Magnetic moments of Ag2CrSiO5 (P4/nmm)

The starting structure is that of Li2TiSiO5 (P4/nmm), with Ti replaced by Cr, and Li replaced by Ag.

Method
VASP relaxed the atoms and the lattice in PBE+U, with PBE PAW potentials (O, Si, Cr_pv, Ag), a 520 eV cutoff, Gaussian smearing of 0.05 eV, U = 3.7 eV on Cr d and 4×4×4 k-points along the computed cell's own vectors. r2SCAN was run once at that geometry, with no U, from the same starting spins. Its potential for Cr has the 3p shell in the core. The spins are collinear and spin–orbit coupling is left out, so no moment has an orbital part. An atom's moment is the part within a sphere round it, so the atoms' moments needn't add up to the cell's. In a test, such moments on V to Ni lay typically 0.2 to 0.4 μB from measured ordered moments. In a test, a search of spin orders like the one below ended with antiparallel spins for three in four known antiferromagnets, and with parallel ones for seven in eight ferromagnets.

Computing times, on virtual CPUs of a shared server
Method | k-points | Work | Runs | Total CPU time
PBE+U (VASP) | 4×4×4 | 1 cell of 18 atoms, relaxed | 6 | 96 min
r2SCAN (VASP) | 4×4×4 | 1 cell of 18 atoms, fixed geometry | 1 | 30 min
A total includes any relaxation, mostly from another method's geometry, and further runs for band edges, spin states, other properties or references, whose cells and meshes can differ.

In a metal, r2SCAN tends to overstate moments. The PBE+U formation energy is against the pure elements, each relaxed by the same method but with no U on Cr. It includes the fitted corrections of Wang et al. (2021) that the Materials Project uses: −0.687 eV for each O and −1.999 eV for each Cr. In a test on known compounds, such values lay typically 0.05 eV per atom from measured enthalpies, and over 0.18 in one case of ten. It doesn't show whether the crystal is stable against other compounds.

Structure
The crystal is tetragonal, P4/nmm (No. 129, origin choice 1), with a = 6.601 Å, c = 5.256 Å. These and the sites are of the conventional cell, and the computed one has 18 atoms.

Element | Site | Position | Spin moment in PBE+U (μB) | Spin moment in r2SCAN (μB)
O | 2c | 1/2, 0, 0.2790 | −0.35 | −0.32
O | 8i | 0, 0.2072, 0.1739 | −0.05 | −0.03
Si | 2a | 0, 0, 0 | 0.01 | 0.02
Cr | 2c | 0, 1/2, 0.0726 | 2.82 | 2.58
Ag | 4e | 1/4, 1/4, 1/2 | −0.14 | −0.11

Results
Property | Method and value
Net spin moment of the 18-atom cell | PBE+U gives 4.04 μB, r2SCAN gives 4.01 μB
Formation energy | PBE+U gives −1.760 eV/atom
Volume | PBE+U gives 12.72 Å³ per atom

In PBE+U the state given has antiparallel spins that don't cancel, and no gap or one of under 0.1 eV. Its spins started with sizes of 4 μB on Cr. The crystal was first relaxed from a start with parallel spins, and one other pattern of signs was then tried at that geometry. The first state is the one given. The other had antiparallel spins that cancel, and lay 113 meV per atom of Cr above it. An order that wasn't tried may lie lower. The relaxation kept the symmetry of the atoms and their starting spins. Any distortions of under 0.02 Å were then averaged out.